Relaxed structures: CaMgPt6O8

In CaMgPt6O8, every Ca atom was replaced by Zn, Sr, Ba or Pb. Each began in the structure of CaMgPt6O8, and the atoms and the lattice relaxed within its symmetry.

SrMgPt6O8 (Pm-3), held on the lattice of CaMgPt6O8, relaxed in PBE (VASP):
{"group": "Pm-3", "cell": {"a": 5.82}, "sites": [["Mg", "1a", 0, 0, 0], ["O", "8i", 0.2329, 0.2329, 0.2329], ["Pt", "6f", 0, 0.5, 0.2454], ["Sr", "1b", 0.5, 0.5, 0.5]]}
